Relaxed structures: KSrBr3

Films of KSrBr3 were cut with (100) or (110) faces. Each has the bulk's composition, and bare surfaces. Indices refer to the conventional cell of the ordered crystal (Cmcm). The in-plane lattice was held at the bulk's, and all atoms relaxed.

KSrBr3 (Cmcm), relaxed in PBEsol:
{"group": "Cmcm", "cell": {"a": 4.388, "b": 14.287, "c": 10.972}, "sites": [["Br", "4c", 0, 0.0829, 0.25], ["Br", "8f", 0, 0.3619, 0.0623], ["K", "4c", 0, 0.2514, 0.75], ["Sr", "4a", 0, 0, 0]]}

KSrBr3 (Cmcm), relaxed in r2SCAN:
{"group": "Cmcm", "cell": {"a": 4.439, "b": 14.436, "c": 11.094}, "sites": [["Br", "4c", 0, 0.0827, 0.25], ["Br", "8f", 0, 0.3621, 0.063], ["K", "4c", 0, 0.2513, 0.75], ["Sr", "4a", 0, 0, 0]]}

KSrBr3 (Cmcm), relaxed in r2SCAN+rVV10:
{"group": "Cmcm", "cell": {"a": 4.401, "b": 14.169, "c": 11.03}, "sites": [["Br", "4c", 0, 0.0824, 0.25], ["Br", "8f", 0, 0.3597, 0.0629], ["K", "4c", 0, 0.2502, 0.75], ["Sr", "4a", 0, 0, 0]]}

The (100) surface of KSrBr3 (Cmcm), 8.8 Å film, relaxed in HSE06:
40
Lattice="11.1243 0 0 0 14.663 0 0 0 19.5825" pbc="T T F"
Br 2.781 7.212 5.702
Br 8.343 7.451 5.702
Br 5.918 2.382 6.5
Br 10.769 2.382 6.5
Br 0.356 12.281 6.5
Br 5.206 12.281 6.5
K 2.781 3.479 6.819
K 8.343 11.184 6.819
Sr 0 7.331 6.873
Sr 5.562 7.331 6.873
Sr 0 0 8.241
Sr 5.562 0 8.241
K 8.343 3.544 8.424
K 2.781 11.119 8.424
Br 2.781 1.04 8.946
Br 0.631 5.359 8.893
Br 4.931 5.359 8.893
Br 6.193 9.304 8.893
Br 10.493 9.304 8.893
Br 8.343 13.623 8.946
Br 8.343 6.292 10.637
Br 2.781 8.371 10.637
Br 6.193 1.972 10.69
Br 10.493 1.972 10.69
Br 0.631 12.691 10.69
Br 4.931 12.691 10.69
K 2.781 3.787 11.159
K 8.343 10.876 11.159
Sr 0 7.331 11.341
Sr 5.562 7.331 11.341
Sr 0 0 12.71
Sr 5.562 0 12.71
K 8.343 3.852 12.764
K 2.781 10.811 12.764
Br 0.356 4.949 13.083
Br 5.206 4.949 13.083
Br 5.918 9.714 13.083
Br 10.769 9.714 13.083
Br 8.343 0.12 13.881
Br 2.781 14.543 13.881

The (100) surface of KSrBr3 (Cmcm), 8.8 Å film, relaxed in PBEsol:
40
Lattice="10.9723 0 0 0 14.2875 0 0 0 19.5825" pbc="T T F"
Br 2.743 6.987 5.794
Br 8.229 7.3 5.794
Br 5.829 2.382 6.533
Br 10.629 2.382 6.533
Br 0.343 11.906 6.533
Br 5.143 11.906 6.533
K 2.743 3.442 6.879
K 8.229 10.846 6.879
Sr 0 7.144 6.953
Sr 5.486 7.144 6.953
Sr 0 0 8.236
Sr 5.486 0 8.236
K 8.229 3.477 8.444
K 2.743 10.81 8.444
Br 2.743 1.017 8.988
Br 0.634 5.194 8.957
Br 4.852 5.194 8.957
Br 6.12 9.094 8.957
Br 10.339 9.094 8.957
Br 8.229 13.271 8.988
Br 6.12 1.95 10.625
Br 10.339 1.95 10.625
Br 8.229 6.127 10.595
Br 2.743 8.161 10.595
Br 0.634 12.337 10.625
Br 4.852 12.337 10.625
K 2.743 3.666 11.138
K 8.229 10.621 11.138
Sr 0 7.144 11.347
Sr 5.486 7.144 11.347
Sr 0 0 12.63
Sr 5.486 0 12.63
K 8.229 3.702 12.703
K 2.743 10.586 12.703
Br 0.343 4.762 13.05
Br 5.143 4.762 13.05
Br 5.829 9.526 13.05
Br 10.629 9.526 13.05
Br 8.229 0.157 13.788
Br 2.743 14.131 13.788

The (100) surface of KSrBr3 (Cmcm), 8.8 Å film, relaxed in r2SCAN:
40
Lattice="11.0946 0 0 0 14.4352 0 0 0 19.5825" pbc="T T F"
Br 2.774 7.081 5.743
Br 8.321 7.354 5.743
Br 5.911 2.401 6.485
Br 10.731 2.401 6.485
Br 0.364 12.034 6.485
Br 5.184 12.034 6.485
K 2.774 3.485 6.822
K 8.321 10.95 6.822
Sr 0 7.218 6.905
Sr 5.547 7.218 6.905
Sr 0 0 8.215
Sr 5.547 0 8.215
K 8.321 3.521 8.446
K 2.774 10.914 8.446
Br 2.774 1.041 8.94
Br 0.658 5.258 8.939
Br 4.89 5.258 8.939
Br 6.205 9.177 8.939
Br 10.437 9.177 8.939
Br 8.321 13.394 8.94
Br 6.205 1.96 10.643
Br 10.437 1.96 10.643
Br 8.321 6.177 10.642
Br 2.774 8.259 10.642
Br 0.658 12.476 10.643
Br 4.89 12.476 10.643
K 2.774 3.696 11.137
K 8.321 10.739 11.137
Sr 0 7.218 11.368
Sr 5.547 7.218 11.368
Sr 0 0 12.678
Sr 5.547 0 12.678
K 8.321 3.732 12.761
K 2.774 10.703 12.761
Br 0.364 4.817 13.097
Br 5.184 4.817 13.097
Br 5.911 9.618 13.097
Br 10.731 9.618 13.097
Br 8.321 0.137 13.839
Br 2.774 14.299 13.839

The (110) surface of KSrBr3 (Cmcm), 12.6 Å film, relaxed in HSE06:
30
Lattice="11.1243 0 0 0 7.6636 0 0 0 24.4262" pbc="T T F"
Br 5.864 1.303 6.551
Br 10.823 1.303 6.551
K 2.781 2.363 7.075
Br 8.343 5.363 7.151
Sr 5.723 6.47 8.061
Sr 10.964 6.47 8.061
Br 2.781 7.075 8.301
K 8.343 2.434 8.533
Br 0.676 3.862 9.462
Br 4.886 3.862 9.462
Br 6.256 7.624 10.755
Br 10.43 7.624 10.755
K 2.781 1.334 11.184
Br 8.343 3.906 11.655
Sr 0 5.021 12.213
Sr 5.562 5.021 12.213
Br 2.781 6.136 12.771
K 8.343 1.045 13.242
Br 0.694 2.418 13.671
Br 4.868 2.418 13.671
Br 6.238 6.18 14.964
Br 10.449 6.18 14.964
K 2.781 7.609 15.893
Br 8.343 2.967 16.125
Sr 0.161 3.572 16.365
Sr 5.401 3.572 16.365
Br 2.781 4.679 17.275
K 8.343 0.015 17.351
Br 0.301 1.076 17.875
Br 5.261 1.076 17.875

The (110) surface of KSrBr3 (Cmcm), 12.6 Å film, relaxed in PBEsol:
30
Lattice="10.9723 0 0 0 7.4731 0 0 0 24.4262" pbc="T T F"
Br 5.786 1.305 6.649
Br 10.672 1.305 6.649
K 2.743 2.32 7.159
Br 8.229 5.183 7.206
Sr 5.652 6.292 8.122
Sr 10.806 6.292 8.122
Br 2.743 6.875 8.377
K 8.229 2.326 8.658
Br 0.68 3.72 9.518
Br 4.806 3.72 9.518
Br 6.179 0.001 10.771
Br 10.279 0.001 10.771
K 2.743 1.329 11.166
Br 8.229 3.8 11.661
Sr 0 4.896 12.213
Sr 5.486 4.896 12.213
Br 2.743 5.993 12.765
K 8.229 0.991 13.261
Br 0.693 2.319 13.655
Br 4.793 2.319 13.655
Br 6.166 6.073 14.908
Br 10.292 6.073 14.908
K 2.743 7.466 15.768
Br 8.229 2.918 16.049
Sr 0.166 3.5 16.304
Sr 5.32 3.5 16.304
Br 2.743 4.609 17.22
K 8.229 -0.001 17.267
Br 0.3 1.014 17.777
Br 5.186 1.014 17.777

The (110) surface of KSrBr3 (Cmcm), 12.6 Å film, relaxed in r2SCAN:
30
Lattice="11.0946 0 0 0 7.5511 0 0 0 24.4262" pbc="T T F"
Br 5.864 1.309 6.573
Br 10.777 1.309 6.573
K 2.774 2.356 7.098
Br 8.321 5.216 7.206
Sr 5.706 6.354 8.065
Sr 10.936 6.354 8.065
Br 2.774 6.97 8.347
K 8.321 2.318 8.654
Br 0.694 3.754 9.492
Br 4.854 3.754 9.492
Br 6.259 7.544 10.744
Br 10.383 7.544 10.744
K 2.774 1.367 11.155
Br 8.321 3.833 11.683
Sr 0 4.947 12.213
Sr 5.547 4.947 12.213
Br 2.774 6.061 12.743
K 8.321 0.976 13.271
Br 0.712 2.351 13.682
Br 4.835 2.351 13.682
Br 6.241 6.141 14.935
Br 10.401 6.141 14.935
K 2.774 0.025 15.772
Br 8.321 2.925 16.079
Sr 0.159 3.541 16.361
Sr 5.389 3.541 16.361
Br 2.774 4.679 17.22
K 8.321 7.539 17.328
Br 0.317 1.035 17.854
Br 5.23 1.035 17.854

The (110) surface of KSrBr3 (Cmcm), 12.6 Å film, relaxed in r2SCAN+rVV10:
30
Lattice="11.0288 0 0 0 7.4206 0 0 0 24.4262" pbc="T T F"
Br 5.837 1.305 6.601
Br 10.706 1.305 6.601
K 2.757 2.328 7.13
Br 8.272 5.075 7.245
Sr 5.673 6.221 8.083
Sr 10.871 6.221 8.083
Br 2.757 6.834 8.402
K 8.272 2.221 8.727
Br 0.7 3.645 9.523
Br 4.814 3.645 9.523
Br 6.233 0.019 10.741
Br 10.31 0.019 10.741
K 2.757 1.366 11.151
Br 8.272 3.763 11.685
Sr 0 4.862 12.213
Sr 5.514 4.862 12.213
Br 2.757 5.961 12.741
K 8.272 0.937 13.275
Br 0.719 2.285 13.685
Br 4.796 2.285 13.685
Br 6.214 6.079 14.903
Br 10.329 6.079 14.903
K 2.757 0.083 15.699
Br 8.272 2.89 16.025
Sr 0.158 3.503 16.343
Sr 5.356 3.503 16.343
Br 2.757 4.649 17.181
K 8.272 7.396 17.296
Br 0.323 0.999 17.825
Br 5.191 0.999 17.825
